Relaxed structures: Zr6AlTe2

One point defect at a time was put into Zr6AlTe2: Zr-on-Te antisite; Al interstitial; Te interstitial. The perfect cell has 27 atoms. Its lattice was held, and the atoms relaxed.

Zr6AlTe2 (P31m), relaxed in r2SCAN:
{"group": "P31m", "cell": {"a": 7.597, "c": 3.983}, "sites": [["Al", "1a", 0, 0, 0.9995], ["Te", "2b", "1/3", "2/3", 0.5002], ["Zr", "3c", 0, 0.2442, 0.4996], ["Zr", "3c", 0, 0.5933, 0.0005]]}

Zr6AlTe2 (P31m), relaxed in PBEsol:
{"group": "P31m", "cell": {"a": 7.53, "c": 3.926}, "sites": [["Al", "1a", 0, 0, 0.0003], ["Te", "2b", "1/3", "2/3", 0.4999], ["Zr", "3c", 0, 0.4076, 0.9998], ["Zr", "3c", 0, 0.7542, 0.5002]]}

A neutral Zr-on-Te antisite in Zr6AlTe2 (P31m), 27-atom cell, relaxed in r2SCAN:
{"group": "R3", "cell": {"a": 13.159, "c": 11.95}, "sites": [["Al", "9b", 0.0043, 0.3341, 0.6651], ["Te", "3a", 0, 0, 0.4924], ["Te", "3a", 0, 0, 0.8315], ["Te", "9b", 0.0003, 0.6641, 0.5015], ["Zr", "3a", 0, 0, 0.1913], ["Zr", "9b", 0.0618, 0.8683, 0.002], ["Zr", "9b", 0.0636, 0.8689, 0.6624], ["Zr", "9b", 0.0694, 0.8569, 0.3364], ["Zr", "9b", 0.1632, 0.415, 0.1638], ["Zr", "9b", 0.1642, 0.415, 0.4966], ["Zr", "9b", 0.1675, 0.423, 0.834]]}

A neutral Zr-on-Te antisite in Zr6AlTe2 (P31m), 27-atom cell, relaxed in PBEsol:
{"group": "R3", "cell": {"a": 13.043, "c": 11.777}, "sites": [["Al", "9b", 0.0034, 0.3341, 0.6655], ["Te", "3a", 0, 0, 0.4945], ["Te", "3a", 0, 0, 0.8325], ["Te", "9b", 0.0031, 0.6692, 0.8345], ["Zr", "3a", 0, 0, 0.1845], ["Zr", "9b", 0.062, 0.866, 0.9996], ["Zr", "9b", 0.0627, 0.8683, 0.6635], ["Zr", "9b", 0.0677, 0.8588, 0.3374], ["Zr", "9b", 0.1646, 0.4154, 0.1648], ["Zr", "9b", 0.1654, 0.4155, 0.4972], ["Zr", "9b", 0.1687, 0.425, 0.8337]]}

A neutral Al interstitial in Zr6AlTe2 (P31m), 27-atom cell, relaxed in r2SCAN:
28
Lattice="7.5975 0 3.9832 -3.7987 6.5796 3.9832 -3.7987 -6.5796 3.9832" pbc="T T T"
Zr -0.947 -1.553 1.285
Zr -0.928 1.492 1.396
Zr 1.753 0.016 2.454
Al -0.478 -1.222 3.812
Zr -2.092 -3.712 3.926
Zr -3.099 0 3.881
Zr -2.075 3.695 3.933
Zr 4.269 0.017 3.985
Al -0.448 1.187 3.961
Zr 1.6 -2.823 4.14
Zr 1.615 2.847 4.104
Zr -5.384 -0.005 5.708
Zr 1.657 0.003 5.81
Te -3.77 -2.316 5.929
Te -3.761 2.296 5.929
Te -0.067 -4.373 6.047
Te 3.8 -2.19 5.973
Te 3.802 2.194 5.971
Te -0.065 4.403 6.044
Zr 2.894 -5.037 6.167
Zr 2.891 5.025 6.15
Zr -1.002 -1.554 6.34
Zr -0.994 1.635 6.447
Al -6.732 -0.002 7.881
Zr 1.541 2.665 7.943
Zr 1.538 -2.671 7.953
Zr -3.254 0.003 8.057
Al 0.138 -0.02 8.146

A neutral Al interstitial in Zr6AlTe2 (P31m), 27-atom cell, relaxed in PBEsol:
28
Lattice="7.5302 0 3.9256 -3.7651 6.5214 3.9256 -3.7651 -6.5214 3.9256" pbc="T T T"
Zr -0.969 -1.554 1.193
Zr -0.929 1.448 1.402
Zr 1.739 0.029 2.412
Al -0.5 -1.23 3.692
Zr -3.074 0.004 3.811
Zr -2.082 -3.7 3.861
Zr 4.211 0.034 3.925
Zr -2.051 3.666 3.875
Al -0.442 1.167 3.965
Zr 1.61 2.832 4.042
Zr 1.588 -2.78 4.102
Zr -5.288 -0.01 5.635
Zr 1.666 -0.004 5.734
Te -3.728 -2.326 5.843
Te -3.717 2.294 5.846
Te 3.771 -2.177 5.888
Te 3.773 2.186 5.885
Te -0.076 -4.312 5.96
Te -0.071 4.366 5.959
Zr 2.84 4.977 6.04
Zr 2.843 -4.996 6.074
Zr -1.001 -1.503 6.225
Zr -0.995 1.644 6.423
Al -6.681 -0.004 7.749
Zr 1.54 -2.65 7.841
Zr 1.545 2.625 7.826
Zr -3.23 0.01 7.959
Al 0.179 -0.034 8.042

A neutral Te interstitial in Zr6AlTe2 (P31m), 27-atom cell, relaxed in r2SCAN:
28
Lattice="7.5975 0 3.9832 -3.7987 6.5796 3.9832 -3.7987 -6.5796 3.9832" pbc="T T T"
Zr -0.817 1.647 1.067
Zr 1.701 0.084 1.443
Zr -0.824 -1.508 2.474
Al -0.927 1.183 3.599
Zr 1.456 2.745 3.775
Zr 4.31 -0.08 3.923
Zr -2.073 -3.692 3.974
Zr -2.208 3.753 3.95
Zr 1.662 -2.941 4.104
Te 1.211 -0.18 4.156
Zr -3.17 -0.022 4.278
Zr 2.647 4.553 5.728
Zr -0.905 -1.499 5.848
Te 3.992 2.082 5.939
Te -0.162 4.436 5.932
Te -0.003 -4.423 5.973
Te -3.869 -2.197 5.955
Te 3.864 -2.12 6.071
Te -3.715 2.232 6.066
Zr -5.834 0.032 6.171
Zr -0.737 1.607 6.233
Zr 2.041 0.136 6.685
Al 3.357 5.808 7.85
Zr 1.465 -2.667 7.89
Zr -3.082 0.001 7.943
Al -0.152 -0.206 8.138
Zr 1.659 2.831 8.142
Zr -0.887 1.564 10.048

A neutral Te interstitial in Zr6AlTe2 (P31m), 27-atom cell, relaxed in PBEsol:
28
Lattice="7.5302 0 3.9256 -3.7651 6.5214 3.9256 -3.7651 -6.5214 3.9256" pbc="T T T"
Zr 1.679 0.092 1.44
Zr -0.821 -1.497 2.439
Al -0.935 1.203 3.501
Zr 1.457 2.696 3.698
Zr -2.037 -3.659 3.905
Zr 4.241 -0.08 3.861
Zr -2.197 3.73 3.894
Zr 1.658 -2.898 4.037
Te 1.179 -0.169 4.137
Zr -3.127 -0.035 4.236
Zr -4.553 -4.871 4.915
Zr 2.599 4.451 5.651
Zr -0.906 -1.502 5.768
Te -0.18 4.396 5.846
Te 0.005 -4.389 5.877
Te -3.843 -2.186 5.872
Te 3.994 2.042 5.854
Te 3.813 -2.083 6.004
Te -3.654 2.208 5.98
Zr -5.774 0.055 6.082
Zr -0.673 1.585 6.125
Zr 2.035 0.169 6.64
Al 3.315 5.756 7.716
Zr 1.426 -2.645 7.775
Zr -3.062 -0.018 7.831
Al -0.175 -0.239 8.037
Zr 1.642 2.835 8.07
Zr -0.871 1.576 9.873
